Computed properties of PbGe3Se2Te2 (C2/m)

This crystal was derived from SnGe3Se2Te2 (C2/m; itself made from GeSe by substitution) by replacing Sn by Pb.

Structure relaxed by PBEsol in the program VASP. Also run on that structure: r2SCAN (GPAW). Relaxed separately: the machine-learned potential MACE-MPA-0.

Computing times, on virtual CPUs of a shared server
Method | k-points | One run
PBEsol (VASP) | 9×9×5 | not given
r2SCAN (GPAW) | 9×9×5 | 7.4 min on 8 CPUs
MACE-MPA-0 | n/a | under 1 s on 1 CPU
One run is the wall time to compute the 8-atom cell from scratch, at fixed geometry with those k-points, plus any analysis of its bands, orbitals and charges, which differs between methods.

A machine-learned potential finds that this structure, once disturbed, distorts and gains at least 27 meV per atom. Spin-orbit coupling is left out of the properties listed below, though the crystal holds Pb and Te.

The crystal is monoclinic (C2/m). Its primitive cell in JSON:
{"lattice_angstrom": [[6.8956, -2.0708, -0.0035], [6.8956, 2.0708, -0.0035], [-1.2574, 0.0, 7.1145]], "species": ["Ge", "Ge", "Ge", "Se", "Se", "Pb", "Te", "Te"], "fractional": [[0.0, 0.0, 0.0], [0.2526, 0.2526, 0.7351], [0.7474, 0.7474, 0.2649], [0.1297, 0.1297, 0.358], [0.8703, 0.8703, 0.642], [0.5, 0.5, 0.5], [0.6331, 0.6331, 0.8933], [0.3669, 0.3669, 0.1067]]}

Property | PBEsol | MACE-MPA-0 | r2SCAN
Band gap (eV) | 0.22 | n/a | 0.43
Formation energy (eV/atom) | −0.205 | −0.214 | n/a
Volume per atom (Å³) | 25.40 | 26.86 | n/a
Bulk modulus (GPa) | n/a | 37 | n/a

The PBEsol gap is so narrow that the bands may be crossed or inverted.

At 0 K, MACE-MPA-0 finds it unstable, with imaginary vibration at the zone centre (down to 73i cm⁻¹).